Zr6GaBi2 (P-62m)

The starting structure is a calculated one from the Open Quantum Materials Database.

r2SCAN: meta-GGA DFT (our DFT code), gave the structure
HSE06: hybrid DFT (our DFT code), at the r2SCAN geometry
PBEsol: plane-wave DFT (our DFT code), relaxed for itself
PET-OMat-S: machine-learned potential, relaxed for itself

Computing times, on virtual CPUs of a shared AMD EPYC server
Method | k-points | One run
r2SCAN (our DFT code) | 5×5×8 | 77 s on 1 CPU
r2SCAN (VASP) | 5×5×8 | not given
PBEsol (our DFT code) | 5×5×8 | 37 s on 1 CPU
HSE06 (our DFT code) | 5×5×8 | 2.6 min on 6 CPUs
PET-OMat-S | n/a | under 1 s on 1 CPU
One run is the wall time to compute the 9-atom cell from scratch, at fixed geometry with those k-points, plus any analysis of its bands, orbitals and charges, which differs between methods.

HSE06 tends to make a metal's bands too wide and its moments too large, so a GGA is often nearer to measurement. The density of states is a broadened average over interpolated bands, and can be 20% or more from the value at the Fermi level itself.

The crystal is hexagonal (P-62m). Its primitive cell in extended XYZ format, in Å:
9
Lattice="7.7106 0 0 -3.8553 6.6775 0 0 0 3.9929" pbc="T T T"
Ga 0 0 0
Zr -2.335 4.045 0
Zr 4.671 0 0
Zr 1.52 2.632 0
Zr -0.921 1.595 1.996
Zr 1.841 0 1.996
Zr 2.935 5.083 1.996
Bi 3.855 2.226 1.996
Bi 0 4.452 1.996

Property | r2SCAN | HSE06 | PBEsol | PET-OMat-S
Formation energy (eV/atom) | −0.540 | n/a | −0.501 | −0.409
Volume per atom (Å³) | 22.84 | n/a | 22.13 | 23.03
Bulk modulus (GPa) | n/a | n/a | 112 | 100
Density of states at E_F (states/eV per atom) | 0.35 | 0.28 | 0.38 | n/a
Shear modulus (GPa) | n/a | n/a | 54 | 48
Debye temperature from elasticity (K) | n/a | n/a | 297 | 282
Highest phonon at Γ (cm⁻¹) | n/a | n/a | 271 | 270

It has no band gap in r2SCAN, and the states at the Fermi level are mainly Zr d. It has none in HSE06 either.

At 0 K, PBEsol finds no imaginary vibration at the zone centre.